Crystal record: ErAgSn (F-43m)

ErAgSn was built from ErAuSn (F-43m) by replacing Au by Ag.

Method
PBEsol: plane-wave DFT (VASP), gave the structure
SevenNet-0: machine-learned potential, relaxed for itself
r2SCAN: meta-GGA DFT (VASP), at the PBEsol geometry

Computing times, on virtual CPUs of a shared Intel Xeon server
Method | k-points | One run
PBEsol (VASP) | 9×9×9 | 99 s on 2 CPUs
r2SCAN (VASP) | 9×9×9 | 14 min on 2 CPUs
SevenNet-0 | n/a | under 1 s on 1 CPU
One run is the wall time to compute the 3-atom cell from scratch, at fixed geometry with those k-points, plus any analysis of its bands, orbitals and charges, which differs between methods.

PBEsol: Without U the 4f levels lie too near the Fermi level. r2SCAN: Without U the 4f levels lie too near the Fermi level. The Fermi velocity is from interpolated bands, which at times puts it 10 to 20% too low. The density of states is a broadened average over interpolated bands, and can be 20% or more from the value at the Fermi level itself. Bulk ErAgSn was computed with parallel spins. At its relaxed geometry under PBEsol, one antiparallel start ends within 15 meV per magnetic atom, so the true order is left open.

Properties
Property | PBEsol | SevenNet-0 | r2SCAN
Formation energy (eV/atom) | −0.543 | −0.526 | n/a
Spin moment per atom (μB) | 0.88 | n/a | 0.96
Volume per atom (Å³) | 24.78 | 25.35 | n/a
Bulk modulus (GPa) | n/a | 73 | n/a
Density of states at E_F (states/eV per atom) | 2.81 | n/a | 2.57
Mean Fermi velocity (10⁵ m/s) | 0.7 | n/a | 0.5

It has no band gap in PBEsol, and the states at the Fermi level are mainly Er f. All-electron WC in the program FLEUR disagrees on the density of states at E_F, giving 6.19 states/eV per atom.

Stability
At 0 K, SevenNet-0 finds no imaginary vibration in a supercell of 24 atoms.

Structure
{"space_group": "F-43m (No. 216)", "abc_angstrom": [6.674, 6.674, 6.674], "angles": [90, 90, 90], "sites": [["Sn", "4a", 0, 0, 0], ["Er", "4b", 0, 0, 0.5], ["Ag", "4c", 0.25, 0.25, 0.25]]}